Relaxed structures: PtSbAs

Films of PtSbAs with (001) faces were cut to different thicknesses. Each has the bulk's composition, and bare surfaces. Indices refer to the conventional cell of the ordered crystal (P21/c). The in-plane lattice was held at the bulk's, and all atoms relaxed.

PtSbAs (P21/c), relaxed in PBEsol:
{"group": "P2_1/c", "cell": {"a": 6.426, "b": 6.244, "c": 6.432, "beta": 103.6}, "sites": [["As", "4e", 0.1403, 0.6291, 0.3601], ["Pt", "4e", 0.2378, 0.5102, 0.7458], ["Sb", "4e", 0.3501, 0.124, 0.6495]]}

The (001) surface of PtSbAs (P21/c), 6.3 Å film, relaxed in r2SCAN:
12
Lattice="6.4625 0 0 0 6.27 0 0 0 17.5015" pbc="T T F"
Sb 2.469 2.344 6.496
As 5.68 0.864 6.684
Pt 1.437 0.039 7.303
Pt 4.808 3.005 7.548
As 0.693 3.954 7.65
Sb 3.916 5.479 7.707
Sb 1.024 0.791 9.795
As 4.248 2.316 9.851
Pt 0.132 3.265 9.954
Pt 3.503 6.231 10.198
As 5.722 5.406 10.818
Sb 2.472 3.926 11.006

The (001) surface of PtSbAs (P21/c), 6.3 Å film, relaxed in PBEsol:
12
Lattice="6.4256 0 0 0 6.2437 0 0 0 17.5015" pbc="T T F"
Sb 2.522 2.322 6.519
As 5.726 0.872 6.703
Pt 1.494 0.032 7.329
Pt 4.843 2.989 7.569
As 0.749 3.94 7.662
Sb 3.958 5.447 7.712
Sb 0.954 0.796 9.79
As 4.163 2.304 9.839
Pt 0.069 3.254 9.933
Pt 3.418 6.212 10.172
As 5.612 5.372 10.798
Sb 2.391 3.922 10.983

The (001) surface of PtSbAs (P21/c), 9.4 Å film, relaxed in r2SCAN:
18
Lattice="6.4625 0 0 0 6.27 0 0 0 20.6267" pbc="T T F"
Sb 2.485 2.326 6.558
As 5.741 0.85 6.654
Pt 1.474 0.003 7.31
Pt 4.863 3.023 7.453
As 0.718 3.93 7.723
Sb 3.982 5.497 7.74
Sb 1.346 0.809 9.725
As 4.591 2.297 9.739
Pt 0.387 3.177 10.259
Pt 3.792 0.042 10.367
Sb 2.833 3.944 10.901
As 6.051 5.432 10.888
As 3.461 0.795 12.904
Sb 0.197 2.362 12.886
Pt 5.779 6.158 13.174
Pt 2.705 3.138 13.316
As 4.9 3.985 13.973
Sb 1.695 5.461 14.069

The (001) surface of PtSbAs (P21/c), 9.4 Å film, relaxed in PBEsol:
18
Lattice="6.4256 0 0 0 6.2437 0 0 0 20.6267" pbc="T T F"
Sb 2.787 2.291 6.582
As 5.954 0.86 6.725
Pt 1.733 6.241 7.318
Pt 5.124 3.017 7.608
As 0.987 3.919 7.672
Sb 4.204 5.479 7.84
Sb 1.383 0.82 9.703
As 4.524 2.276 9.806
Pt 0.365 3.162 10.177
Pt 3.791 0.04 10.45
As 6.057 5.397 10.821
Sb 2.773 3.942 10.924
Sb 6.377 2.357 12.786
As 3.169 0.797 12.955
Pt 5.457 6.139 13.019
Pt 2.422 3.119 13.308
As 4.627 3.982 13.902
Sb 1.368 5.413 14.045

The (001) surface of PtSbAs (P21/c), 12.5 Å film, relaxed in r2SCAN:
24
Lattice="6.4625 0 0 0 6.27 0 0 0 23.7518" pbc="T T F"
Sb 2.367 2.321 6.554
As 5.642 0.825 6.665
Pt 1.369 6.261 7.307
Pt 4.754 3.003 7.401
As 0.613 3.917 7.749
Sb 3.875 5.467 7.728
Sb 1.369 0.802 9.721
As 4.655 2.291 9.705
Pt 0.452 3.198 10.278
Pt 3.819 0.031 10.351
Sb 2.937 3.902 10.924
As 6.108 5.47 10.95
As 3.773 0.8 12.802
Sb 0.481 2.368 12.828
Pt 6.061 6.239 13.401
Pt 2.966 3.072 13.474
As 5.226 3.979 14.046
Sb 2.05 5.468 14.031
Sb 6.006 0.803 16.024
As 2.805 2.353 16.003
Pt 2.049 0.009 16.445
Pt 5.127 3.267 16.351
As 4.238 5.445 17.087
Sb 1.051 3.949 17.198

The (001) surface of PtSbAs (P21/c), 12.5 Å film, relaxed in PBEsol:
24
Lattice="6.4256 0 0 0 6.2437 0 0 0 23.7518" pbc="T T F"
Sb 2.349 2.303 6.592
As 5.607 0.829 6.689
Pt 1.352 6.226 7.327
Pt 4.726 2.994 7.415
As 0.599 3.908 7.778
Sb 3.843 5.438 7.753
Sb 1.362 0.815 9.734
As 4.63 2.271 9.712
Pt 0.441 3.197 10.286
Pt 3.8 0.034 10.364
Sb 2.919 3.889 10.932
As 6.07 5.445 10.963
As 3.754 0.799 12.789
Sb 0.48 2.354 12.82
Pt 6.024 6.21 13.388
Pt 2.958 3.046 13.466
As 5.194 3.972 14.04
Sb 2.037 5.429 14.018
Sb 5.982 0.806 15.999
As 2.8 2.336 15.974
Pt 5.099 3.25 16.337
Pt 2.047 0.018 16.424
As 4.217 5.415 17.063
Sb 1.05 3.941 17.16
